Relaxed structures: In7P6As

In In7P6As, one P atom in 12 (site 3 of 3) was replaced by S or Ge. All runs used one cell of 28 atoms, in which the atoms and the lattice relaxed.

In7P6As (started in Imm2), relaxed in BEEF-vdW (VASP):
{"group": "Cm", "cell": {"a": 7.365, "b": 29.766, "c": 4.254, "beta": 125.28}, "sites": [["As", "2a", 0.2506, 0.5, 0.7509], ["In", "2a", 0.4859, 0, 0.9862], ["In", "4b", 0.0022, 0.215, 0.002], ["In", "4b", 0.0024, 0.3566, 0.0023], ["In", "4b", 0.0028, 0.0741, 0.0028], ["P", "4b", 0.2493, 0.0729, 0.7493], ["P", "4b", 0.2497, 0.3556, 0.7496], ["P", "4b", 0.2504, 0.2143, 0.7502]]}

In7P6As (Imm2), relaxed in r2SCAN+rVV10 (our DFT code):
{"group": "Imm2", "cell": {"a": 4.183, "b": 29.267, "c": 5.911}, "sites": [["As", "2b", 0, 0.5, 0.2494], ["In", "2a", 0, 0, 0.0127], ["In", "4d", 0, 0.1433, 0.9977], ["In", "4d", 0, 0.2851, 0.998], ["In", "4d", 0, 0.4263, 0.9976], ["P", "4d", 0, 0.0727, 0.2507], ["P", "4d", 0, 0.2142, 0.2496], ["P", "4d", 0, 0.3558, 0.2502]]}

S substituting for P (site 3 of 3) in In7P6As (Imm2), 1 in 12, relaxed in r2SCAN (our DFT code):
28
Lattice="-4.2129 -0.0005 -5.9482 -4.2311 0.0006 5.9611 2.1155 14.7231 -2.9791" pbc="T T T"
As -2.098 14.719 -7.429
P -4.216 4.233 -4.452
P -4.214 8.414 -4.489
P -4.216 12.594 -4.448
P 0 12.584 -4.437
In -2.113 4.204 -2.982
In -6.266 8.394 -2.964
In -2.159 8.394 -2.969
In -2.114 12.568 -2.981
In -6.326 0.011 -2.893
In -2.106 0.005 -2.885
P -6.329 2.145 -1.464
P -2.115 2.142 -1.466
P -6.344 6.31 -1.485
P -2.098 6.309 -1.493
P -6.344 10.475 -1.481
P -2.098 10.476 -1.489
In -4.217 6.252 -0.056
In -4.217 10.582 -0.058
In -4.221 2.166 0.003
In 0.002 2.16 -0.016
In 0.001 6.306 -0.003
In 0.001 10.526 -0.004
As -4.232 0 1.509
P -4.231 4.244 1.518
S -4.226 8.413 1.46
In -2.107 4.207 2.966
In -2.107 12.566 2.967

S substituting for P (site 3 of 3) in In7P6As (Imm2), 1 in 12, relaxed in PBEsol (our DFT code):
28
Lattice="-4.195 -0.0005 -5.921 -4.2078 0.0007 5.93 2.1036 14.653 -2.9634" pbc="T T T"
As -2.09 14.649 -7.395
P -4.196 8.375 -4.472
P -4.197 4.213 -4.433
P -4.197 12.535 -4.428
P -0.001 12.52 -4.415
In -2.105 4.182 -2.97
In -6.238 8.353 -2.952
In -2.153 8.352 -2.954
In -2.106 12.506 -2.968
In -6.297 0.013 -2.88
In -2.097 0.002 -2.87
P -6.298 2.137 -1.46
P -2.105 2.131 -1.46
P -6.315 6.278 -1.481
P -2.086 6.276 -1.487
P -6.315 10.424 -1.477
P -2.087 10.425 -1.482
In -4.198 6.23 -0.057
In -4.198 10.526 -0.059
In -4.201 2.163 -0.001
In 0.002 2.152 -0.018
In 0.001 6.275 -0.003
In 0.001 10.479 -0.004
As -4.209 0.002 1.498
P -4.208 4.229 1.509
S -4.206 8.374 1.458
In -2.095 4.187 2.949
In -2.095 12.503 2.95

S substituting for P (site 3 of 3) in In7P6As (Imm2), 1 in 12, relaxed in BEEF-vdW (VASP):
28
Lattice="-4.2747 -0.0007 -6.0342 -4.2909 0.0008 6.0457 2.1452 14.9258 -3.021" pbc="T T T"
As -2.129 14.924 -7.536
P -4.276 8.529 -4.554
P -4.277 4.296 -4.516
P -4.278 12.763 -4.51
P -0.001 12.756 -4.499
In -2.143 4.263 -3.03
In -6.355 8.507 -3.001
In -2.194 8.507 -3.007
In -2.145 12.732 -3.028
In -6.418 0.011 -2.929
In -2.135 0.008 -2.922
P -6.421 2.179 -1.486
P -2.145 2.178 -1.488
P -6.439 6.392 -1.506
P -2.125 6.392 -1.514
P -6.439 10.618 -1.501
P -2.126 10.617 -1.509
In -4.278 6.335 -0.061
In -4.278 10.732 -0.063
In -4.282 2.204 -0.004
In 0.002 2.2 -0.02
In 0.001 6.394 -0.002
In 0 10.671 -0.003
As -4.291 0 1.528
P -4.29 4.304 1.538
S -4.286 8.529 1.482
In -2.138 4.265 3.005
In -2.139 12.732 3.006

S substituting for P (site 3 of 3) in In7P6As (Imm2), 1 in 12, relaxed in r2SCAN+rVV10 (our DFT code):
28
Lattice="-4.196 -0.0005 -5.9234 -4.2162 0.0006 5.9377 2.108 14.6658 -2.9674" pbc="T T T"
As -2.088 14.662 -7.399
P -4.198 8.382 -4.472
P -4.199 4.218 -4.434
P -4.199 12.545 -4.43
P 0 12.533 -4.417
In -2.106 4.187 -2.968
In -6.242 8.361 -2.956
In -2.149 8.361 -2.96
In -2.106 12.519 -2.967
In -6.301 0.012 -2.88
In -2.098 0.004 -2.87
P -6.305 2.137 -1.456
P -2.108 2.133 -1.457
P -6.32 6.287 -1.479
P -2.09 6.285 -1.488
P -6.319 10.432 -1.475
P -2.091 10.433 -1.483
In -4.201 6.23 -0.056
In -4.201 10.54 -0.057
In -4.205 2.159 0.006
In 0.003 2.151 -0.016
In 0.002 6.282 -0.005
In 0.002 10.486 -0.006
As -4.218 0 1.505
P -4.216 4.23 1.514
S -4.21 8.381 1.454
In -2.099 4.191 2.954
In -2.099 12.516 2.956

S substituting for P (site 3 of 3) in In7P6As (Imm2), 1 in 12, relaxed in HSE06 (our DFT code):
28
Lattice="-4.2176 -0.0003 -5.9562 -4.2088 0.0003 5.9499 2.1044 14.7342 -2.9742" pbc="T T T"
As -4.211 0.003 -4.459
P -4.214 4.24 -4.461
P -4.215 8.42 -4.497
P -4.214 12.598 -4.458
P -0.003 12.602 -4.44
In -2.115 4.21 -2.984
In -6.271 8.401 -2.98
In -2.161 8.401 -2.976
In -2.115 12.576 -2.986
In -6.322 0.006 -2.901
In -2.11 0.01 -2.888
P -6.317 2.139 -1.478
P -2.11 2.144 -1.471
P -6.333 6.313 -1.504
P -2.095 6.315 -1.499
P -6.332 10.486 -1.501
P -2.095 10.484 -1.496
In -4.215 6.256 -0.06
In -4.215 10.588 -0.062
In -4.215 2.165 -0.007
In 0 2.167 -0.012
In -0.001 6.314 -0.002
In -0.001 10.529 -0.005
S -4.21 8.419 1.44
As -4.215 0.001 1.498
P -4.212 4.238 1.506
In -2.1 4.208 2.965
In -2.1 12.577 2.964

Ge substituting for P (site 3 of 3) in In7P6As (Imm2), 1 in 12, relaxed in r2SCAN (our DFT code):
28
Lattice="-4.2052 -0.0001 -5.9155 -4.2254 0.0001 5.9298 2.1127 14.7773 -2.9647" pbc="T T T"
In -4.203 14.768 -5.845
As -4.209 0.009 -4.445
P -4.209 4.265 -4.439
P -4.209 8.443 -4.439
P -4.21 12.623 -4.438
P 0.006 12.695 -4.446
In -2.098 4.246 -2.98
In -2.097 12.589 -2.984
In -2.097 0.042 -2.892
In -6.284 8.423 -2.938
In -2.131 8.424 -2.936
P -6.322 2.137 -1.473
P -2.105 2.168 -1.477
P -6.314 6.315 -1.473
P -2.12 6.314 -1.475
P -6.315 10.533 -1.471
P -2.12 10.535 -1.474
As -2.106 14.758 -1.486
In -4.211 2.142 -0.017
In 0.003 2.188 -0.018
In -4.207 6.304 0.033
In -0.001 6.357 -0.022
In -0.002 10.532 -0.024
In -4.207 10.591 0.029
P -4.22 4.198 1.483
Ge -4.234 8.449 1.485
In -2.112 4.228 2.948
In -2.112 12.605 2.945

Ge substituting for P (site 3 of 3) in In7P6As (Imm2), 1 in 12, relaxed in PBEsol (our DFT code):
28
Lattice="-4.1819 0 -5.8937 -4.1996 -0.0005 5.9063 2.1008 14.7088 -2.9538" pbc="T T T"
In -4.18 14.698 -5.816
As -4.186 0.008 -4.432
P -4.185 4.249 -4.422
P -4.184 8.404 -4.423
P -4.185 12.561 -4.423
P 0.006 12.637 -4.433
In -2.085 4.23 -2.969
In -2.083 12.523 -2.974
In -2.087 0.045 -2.875
In -6.252 8.381 -2.927
In -2.117 8.382 -2.926
P -6.285 2.127 -1.469
P -2.093 2.162 -1.472
P -6.275 6.282 -1.468
P -2.108 6.286 -1.47
P -6.275 10.482 -1.467
P -2.108 10.482 -1.469
As -2.093 14.686 -1.484
In -4.187 2.134 -0.016
In 0.003 2.183 -0.015
In -4.185 6.275 0.028
In 0 6.33 -0.023
In -4.184 10.545 0.022
In 0 10.48 -0.025
P -4.194 4.18 1.476
Ge -4.204 8.412 1.475
In -2.1 4.21 2.937
In -2.1 12.54 2.933

Ge substituting for P (site 3 of 3) in In7P6As (Imm2), 1 in 12, relaxed in BEEF-vdW (VASP):
28
Lattice="-4.2618 -0.0001 -6.0015 -4.2861 -0.0001 6.0186 2.1435 14.9874 -3.0092" pbc="T T T"
In -4.259 14.978 -5.92
As -4.265 0.009 -4.508
P -4.267 4.328 -4.501
P -4.265 8.562 -4.509
P -4.266 12.798 -4.501
P 0.007 12.879 -4.511
In -2.125 4.305 -3.025
In -6.363 8.538 -2.98
In -2.168 8.54 -2.973
In -2.124 12.762 -3.031
In -2.123 0.049 -2.925
P -6.408 2.17 -1.49
P -2.133 2.205 -1.496
P -6.403 6.401 -1.494
P -2.151 6.399 -1.496
P -6.404 10.678 -1.493
P -2.149 10.685 -1.496
As -2.134 14.968 -1.506
In -4.268 2.179 -0.017
In 0.004 2.227 -0.019
In -4.264 6.384 0.032
In -0.002 6.444 -0.024
In -0.002 10.683 -0.026
In -4.263 10.757 0.023
P -4.28 4.256 1.509
Ge -4.299 8.573 1.503
In -2.142 4.286 2.992
In -2.141 12.777 2.987

Ge substituting for P (site 3 of 3) in In7P6As (Imm2), 1 in 12, relaxed in r2SCAN+rVV10 (our DFT code):
28
Lattice="-4.1893 -0.0001 -5.8919 -4.2083 -0.0003 5.9052 2.1048 14.7246 -2.9528" pbc="T T T"
In -4.187 14.715 -5.821
As -4.193 0.009 -4.428
P -4.193 4.251 -4.421
P -4.193 8.414 -4.422
P -4.193 12.577 -4.421
P 0.006 12.652 -4.429
In -2.09 4.231 -2.968
In -2.089 12.543 -2.973
In -2.09 0.044 -2.881
In -6.261 8.392 -2.926
In -2.123 8.393 -2.925
P -6.297 2.128 -1.468
P -2.097 2.162 -1.471
P -6.288 6.29 -1.467
P -2.112 6.292 -1.469
P -6.288 10.495 -1.466
P -2.112 10.496 -1.468
As -2.097 14.703 -1.481
In -4.194 2.132 -0.018
In 0.004 2.18 -0.017
In -4.192 6.282 0.033
In 0 6.335 -0.022
In -0.001 10.494 -0.025
In -4.191 10.555 0.029
P -4.203 4.182 1.477
Ge -4.215 8.42 1.478
In -2.103 4.212 2.936
In -2.103 12.559 2.933

Ge substituting for P (site 3 of 3) in In7P6As (Imm2), 1 in 12, relaxed in HSE06 (our DFT code):
28
Lattice="-4.1881 -0.0001 -5.9509 -4.1891 0 5.9516 2.0948 14.7801 -2.9757" pbc="T T T"
In -4.188 14.772 -5.876
As -4.188 0.011 -4.477
P -4.188 4.261 -4.468
P -4.188 8.445 -4.474
P -4.188 12.629 -4.467
P 0.001 12.702 -4.473
In -2.088 4.241 -2.998
In -2.088 12.596 -3.002
In -2.093 0.045 -2.904
In -6.255 8.424 -2.926
In -2.122 8.425 -2.926
P -6.283 2.135 -1.494
P -2.093 2.169 -1.49
P -6.275 6.3 -1.493
P -2.102 6.308 -1.49
P -6.275 10.55 -1.491
P -2.102 10.544 -1.489
As -2.094 14.761 -1.499
In -4.188 2.141 -0.022
In 0.001 2.187 -0.016
In -4.188 6.294 0.019
In 0.001 6.348 -0.014
In 0 10.543 -0.017
In -4.188 10.606 0.015
P -4.189 4.194 1.478
Ge -4.191 8.451 1.458
In -2.1 4.222 2.956
In -2.1 12.613 2.954
